Relaxed structures: AgGaSe2

Hydrostatic pressure was applied to AgGaSe2. The atoms and the lattice relaxed at each pressure.

AgGaSe2 (I-42d), relaxed in B3PW91 (VASP):
{"group": "I-42d", "cell": {"a": 6.035, "c": 11.105}, "sites": [["Ag", "4a", 0, 0, 0], ["Ga", "4b", 0, 0, 0.5], ["Se", "8d", 0.2167, 0.75, 0.625]]}

AgGaSe2 (I-42d), at 1.5 GPa, relaxed in HSE06 (our DFT code):
{"group": "I-42d", "cell": {"a": 5.983, "c": 10.946}, "sites": [["Ag", "4a", 0, 0, 0], ["Ga", "4b", 0, 0, 0.5], ["Se", "8d", 0.2177, 0.75, 0.625]]}

AgGaSe2 (I-42d), at 1.5 GPa, relaxed in PBEsol (our DFT code):
{"group": "I-42d", "cell": {"a": 5.878, "c": 10.988}, "sites": [["Ag", "4a", 0, 0, 0], ["Ga", "4b", 0, 0, 0.5], ["Se", "8d", 0.2254, 0.75, 0.625]]}

AgGaSe2 (I-42d), at 1.5 GPa, relaxed in r2SCAN (our DFT code):
{"group": "I-42d", "cell": {"a": 5.976, "c": 10.873}, "sites": [["Ag", "4a", 0, 0, 0], ["Ga", "4b", 0, 0, 0.5], ["Se", "8d", 0.2186, 0.75, 0.625]]}

AgGaSe2 (I-42d), at 1.5 GPa, relaxed in WC (GPAW):
{"group": "I-42d", "cell": {"a": 5.893, "c": 11.024}, "sites": [["Ag", "4a", 0, 0, 0], ["Ga", "4b", 0, 0, 0.5], ["Se", "8d", 0.2268, 0.75, 0.625]]}

AgGaSe2 (I-42d), at 1.5 GPa, relaxed in LAK (VASP):
{"group": "I-42d", "cell": {"a": 6.1, "c": 11.046}, "sites": [["Ag", "4a", 0, 0, 0], ["Ga", "4b", 0, 0, 0.5], ["Se", "8d", 0.2136, 0.75, 0.625]]}

AgGaSe2 (I-42d), at 1.5 GPa, relaxed in B3PW91 (VASP):
{"group": "I-42d", "cell": {"a": 5.989, "c": 10.984}, "sites": [["Ag", "4a", 0, 0, 0], ["Ga", "4b", 0, 0, 0.5], ["Se", "8d", 0.2178, 0.75, 0.625]]}

AgGaSe2 (I-42d), at 3 GPa, relaxed in HSE06 (our DFT code):
{"group": "I-42d", "cell": {"a": 5.946, "c": 10.83}, "sites": [["Ag", "4a", 0, 0, 0], ["Ga", "4b", 0, 0, 0.5], ["Se", "8d", 0.2187, 0.75, 0.625]]}

AgGaSe2 (I-42d), at 3 GPa, relaxed in PBEsol (our DFT code):
{"group": "I-42d", "cell": {"a": 5.846, "c": 10.876}, "sites": [["Ag", "4a", 0, 0, 0], ["Ga", "4b", 0, 0, 0.5], ["Se", "8d", 0.2258, 0.75, 0.625]]}

AgGaSe2 (I-42d), at 3 GPa, relaxed in r2SCAN (our DFT code):
{"group": "I-42d", "cell": {"a": 5.944, "c": 10.749}, "sites": [["Ag", "4a", 0, 0, 0], ["Ga", "4b", 0, 0, 0.5], ["Se", "8d", 0.2194, 0.75, 0.625]]}

AgGaSe2 (I-42d), at 3 GPa, relaxed in WC (GPAW):
{"group": "I-42d", "cell": {"a": 5.861, "c": 10.914}, "sites": [["Ag", "4a", 0, 0, 0], ["Ga", "4b", 0, 0, 0.5], ["Se", "8d", 0.2272, 0.75, 0.625]]}

AgGaSe2 (I-42d), at 3 GPa, relaxed in LAK (VASP):
{"group": "I-42d", "cell": {"a": 6.066, "c": 10.913}, "sites": [["Ag", "4a", 0, 0, 0], ["Ga", "4b", 0, 0, 0.5], ["Se", "8d", 0.2145, 0.75, 0.625]]}

AgGaSe2 (I-42d), at 3 GPa, relaxed in B3PW91 (VASP):
{"group": "I-42d", "cell": {"a": 5.952, "c": 10.868}, "sites": [["Ag", "4a", 0, 0, 0], ["Ga", "4b", 0, 0, 0.5], ["Se", "8d", 0.2188, 0.75, 0.625]]}

AgGaSe2 (I-42d), at 6 GPa, relaxed in HSE06 (our DFT code):
{"group": "I-42d", "cell": {"a": 5.892, "c": 10.597}, "sites": [["Ag", "4a", 0, 0, 0], ["Ga", "4b", 0, 0, 0.5], ["Se", "8d", 0.2201, 0.75, 0.625]]}

AgGaSe2 (I-42d), at 6 GPa, relaxed in PBEsol (our DFT code):
{"group": "I-42d", "cell": {"a": 5.798, "c": 10.65}, "sites": [["Ag", "4a", 0, 0, 0], ["Ga", "4b", 0, 0, 0.5], ["Se", "8d", 0.2264, 0.75, 0.625]]}

AgGaSe2 (I-42d), at 6 GPa, relaxed in r2SCAN (our DFT code):
{"group": "I-42d", "cell": {"a": 5.902, "c": 10.484}, "sites": [["Ag", "4a", 0, 0, 0], ["Ga", "4b", 0, 0, 0.5], ["Se", "8d", 0.2205, 0.75, 0.625]]}

AgGaSe2 (I-42d), at 6 GPa, relaxed in WC (GPAW):
{"group": "I-42d", "cell": {"a": 5.817, "c": 10.685}, "sites": [["Ag", "4a", 0, 0, 0], ["Ga", "4b", 0, 0, 0.5], ["Se", "8d", 0.228, 0.75, 0.625]]}

AgGaSe2 (I-42d), at 6 GPa, relaxed in LAK (VASP):
{"group": "I-42d", "cell": {"a": 6.038, "c": 10.527}, "sites": [["Ag", "4a", 0, 0, 0], ["Ga", "4b", 0, 0, 0.5], ["Se", "8d", 0.216, 0.75, 0.625]]}

AgGaSe2 (I-42d), at 6 GPa, relaxed in B3PW91 (VASP):
{"group": "I-42d", "cell": {"a": 5.895, "c": 10.638}, "sites": [["Ag", "4a", 0, 0, 0], ["Ga", "4b", 0, 0, 0.5], ["Se", "8d", 0.2202, 0.75, 0.625]]}

AgGaSe2 (I-42d), at 6 GPa, relaxed in LDA (CP2K):
{"group": "I-42d", "cell": {"a": 5.752, "c": 10.661}, "sites": [["Ag", "4a", 0, 0, 0], ["Ga", "4b", 0, 0, 0.5], ["Se", "8d", 0.227, 0.75, 0.625]]}
